Relaxed structures: TaW3S4Se4

The amount of Sb in TaW3S4Se4 was varied, by putting it in place of one Se atom (site 1 of 4) in cells of 24 and 12 atoms. In each cell the atoms and the lattice relaxed.

TaW3S4Se4 (Cm), relaxed in HSE06+D3(BJ):
{"group": "Cm", "cell": {"a": 24.265, "b": 3.222, "c": 5.577, "beta": 95.16}, "sites": [["S", "2a", 0.0644, 0, 0.3551], ["S", "2a", 0.1873, 0, 0.0614], ["S", "2a", 0.3139, 0, 0.1083], ["S", "2a", 0.4385, 0, 0.8126], ["Se", "2a", 0.0703, 0.5, 0.8635], ["Se", "2a", 0.1818, 0.5, 0.555], ["Se", "2a", 0.3194, 0.5, 0.6119], ["Se", "2a", 0.4286, 0.5, 0.3009], ["Ta", "2a", 0.0002, 0.5, 0.493], ["W", "2a", 0.0007, 0, 0.0053], ["W", "2a", 0.2503, 0, 0.7564], ["W", "2a", 0.2508, 0.5, 0.2452]]}

Sb substituting for Se (site 1 of 4) in TaW3S4Se4 (Cm), 12.5% Sb, relaxed in r2SCAN+D3(BJ):
24
Lattice="-0.4551 -3.2623 5.6367 0.4549 -3.2623 -5.6367 12.9363 1.6316 -0.1539" pbc="T T T"
Se 11.453 -1.631 -4.071
S 1.736 -3.261 -3.62
Ta 13.099 -3.262 -2.933
Ta 13.046 0.001 -2.912
Se 5.067 -1.631 -2.604
Se 8.388 -1.631 -2.308
W 6.638 -3.262 -1.475
W 6.638 0 -1.476
S 11.464 -3.262 -1.152
S 11.384 0.001 -1.17
Se 1.73 -4.893 -0.768
Sb 2.11 -1.631 -0.713
W 12.87 -1.561 -0.161
W 12.87 1.562 -0.161
S 4.975 -3.272 0.259
S 4.975 0.01 0.259
S 8.032 -3.257 0.489
S 8.031 -0.005 0.487
W 6.445 -4.894 1.275
W 6.425 -1.631 1.274
Se 10.998 -1.63 1.566
S 1.281 -3.263 2.016
Se 4.596 -1.631 3.044
Se 7.925 -1.631 3.323

Sb substituting for Se (site 1 of 4) in TaW3S4Se4 (Cm), 12.5% Sb, relaxed in rVV10:
24
Lattice="-0.4684 -3.31 5.7191 0.4682 -3.3099 -5.7191 13.0647 1.6552 -0.1763" pbc="T T T"
Se 11.551 -1.654 -4.154
S 1.764 -3.309 -3.674
Ta 13.233 -3.309 -2.996
Ta 13.179 0.001 -2.975
Se 5.105 -1.655 -2.655
Se 8.495 -1.656 -2.348
W 6.708 -3.31 -1.504
W 6.707 0 -1.505
S 11.569 -3.31 -1.194
S 11.486 0.001 -1.212
Se 1.769 -4.964 -0.779
Sb 2.158 -1.655 -0.72
W 12.993 -1.584 -0.184
W 12.994 1.586 -0.185
S 5.017 -3.32 0.253
S 5.017 0.01 0.253
S 8.122 -3.305 0.489
S 8.12 -0.006 0.488
W 6.51 -4.965 1.284
W 6.488 -1.655 1.284
Se 11.083 -1.654 1.566
S 1.295 -3.31 2.045
Se 4.618 -1.655 3.077
Se 8.019 -1.655 3.365

Sb substituting for Se (site 1 of 4) in TaW3S4Se4 (Cm), 12.5% Sb, relaxed in HSE06+D3(BJ):
24
Lattice="-0.4356 -3.2068 5.5339 0.4356 -3.2068 -5.5339 12.3702 1.6033 -0.1522" pbc="T T T"
Se 10.887 -1.609 -4.008
S 1.756 -3.204 -3.557
Ta 12.542 -3.206 -2.866
Ta 12.472 0 -2.878
Se 4.756 -1.604 -2.561
Se 8.088 -1.604 -2.257
W 6.332 -3.207 -1.45
W 6.331 -0.001 -1.452
S 10.819 0.001 -1.153
S 10.89 -3.208 -1.137
Se 1.753 -4.81 -0.754
Sb 2.105 -1.604 -0.697
W 12.316 -1.544 -0.167
W 12.318 1.544 -0.167
S 4.681 -3.22 0.265
S 4.679 0.012 0.264
S 7.739 -3.2 0.479
S 7.736 -0.007 0.477
W 6.16 -4.811 1.261
W 6.132 -1.603 1.261
Se 10.452 -1.598 1.527
S 1.321 -3.209 1.977
Se 4.3 -1.603 2.99
Se 7.643 -1.603 3.269

Sb substituting for Se (site 1 of 4) in TaW3S4Se4 (Cm), 25% Sb, relaxed in r2SCAN+D3(BJ):
12
Lattice="0 3.2187 0 -0.4651 0 5.6454 13.2878 -1.6093 -0.1481" pbc="T T T"
W 13.132 1.609 -0.128
S 5.199 0 0.241
S 8.266 0 0.473
W 6.662 1.609 1.266
Se 11.25 1.609 1.581
S 1.199 0 2.043
Ta 12.863 0 2.77
Se 4.816 1.609 3.021
Se 8.158 1.609 3.318
W 6.402 0 4.154
S 11.206 0 4.517
Sb 1.622 1.609 4.885

Sb substituting for Se (site 1 of 4) in TaW3S4Se4 (Cm), 25% Sb, relaxed in rVV10:
12
Lattice="0 3.27 0 -0.4759 0 5.7279 13.3929 -1.635 -0.167" pbc="T T T"
W 13.235 1.635 -0.153
S 5.227 0 0.24
S 8.341 0 0.476
W 6.713 1.635 1.278
Se 11.317 1.635 1.584
S 1.213 0 2.068
Ta 12.963 0 2.79
Se 4.827 1.635 3.056
Se 8.237 1.635 3.364
W 6.444 0 4.211
S 11.279 0 4.558
Sb 1.656 1.635 4.962

Sb substituting for Se (site 1 of 4) in TaW3S4Se4 (Cm), 25% Sb, relaxed in HSE06+D3(BJ):
12
Lattice="0 3.1619 0 -0.442 0 5.5408 12.7216 -1.5809 -0.1374" pbc="T T T"
W 12.587 1.581 -0.125
S 4.898 0 0.257
S 7.966 0 0.467
W 6.369 1.581 1.259
Se 10.711 1.581 1.549
S 1.255 0 2.005
Ta 12.329 0 2.719
Se 4.512 1.581 2.967
Se 7.871 1.581 3.272
W 6.107 0 4.08
S 10.666 0 4.438
Sb 1.652 1.581 4.787
